C18H10I2N2 (P21/c)

This crystal was built from C18H10Cl2N2 (P21/c) by replacing Cl by I.

HSE06+D3: hybrid DFT (VASP), gave the structure
r2SCAN+D3(BJ): meta-GGA DFT (our DFT code), relaxed for itself
SCAN: meta-GGA DFT (VASP), at the HSE06+D3 geometry

Computing times, on virtual CPUs of a shared AMD EPYC server
Method | k-points | One run
HSE06+D3 (VASP) | 1×3×2 | not given
r2SCAN+D3(BJ) (our DFT code) | 2×4×3 | 2.2 min on 2 CPUs
SCAN (VASP) | 2×4×3 | not given
MVS (VASP) | 2×4×3 | not given
HISS (our DFT code) | 1×3×2 | 2.2 min on 2 CPUs
One run is the wall time to compute the 64-atom cell from scratch, at fixed geometry with those k-points, plus any analysis of its bands, orbitals and charges, which differs between methods. Semilocal runs correct the energies, forces and stresses of HSE06+D3 (VASP) and HISS (our DFT code) for a coarse k-mesh, and a single run's time leaves them out.

Spin-orbit coupling is left out of the properties listed below, though the crystal holds I. The formation energy's elemental references include diamond-cubic C and the I2 molecule. HSE06+D3 (VASP): In tests on layered crystals, this functional mostly had a layer's own lattice within 1%, but put the layers 2 to 3% too far apart. The HSE06+D3 k-mesh is coarse, which can put its gap about 0.05 eV off.

The crystal is monoclinic, P21/c (No. 14), with a = 15.689 Å, b = 5.814 Å, c = 8.389 Å, β = 98.9°. Its sites are H 4e (0.5828, 0.074, 0.272), 4e (0.2634, 0.351, 0.390), 4e (0.1218, 0.878, 0.054), 4e (0.2466, 0.619, 0.073), 4e (0.4272, 0.132, 0.066); C 4e (0.2606, 0.193, 0.321), 4e (0.1858, 0.129, 0.220), 4e (0.1811, 0.924, 0.131), 4e (0.2512, 0.778, 0.141), 4e (0.6740, 0.339, 0.256), 4e (0.3316, 0.046, 0.333), 4e (0.4166, 0.052, 0.427), 4e (0.5415, 0.345, 0.109), 4e (0.4583, 0.290, 0.038); N 4e (0.5975, 0.221, 0.219); I 4e (0.0767, 0.338, 0.203).

Method | Band gap (eV) | Formation energy (eV/atom) | Volume per atom (Å³) | Harmonic-mean electron mass (m_e)
HSE06+D3 | 2.88 | n/a | 11.81 | 2.931
r2SCAN+D3(BJ) | 2.22 | −0.034 | 11.34 | 3.532
SCAN | 2.27 | n/a | n/a | 3.064

In HSE06+D3 the gap is indirect. The machine-learned potential SevenNet-0+D3(BJ) has no result, as it relaxes the crystal to another structure.

At 0 K, rVV10 in our DFT code finds no imaginary vibration at the zone centre.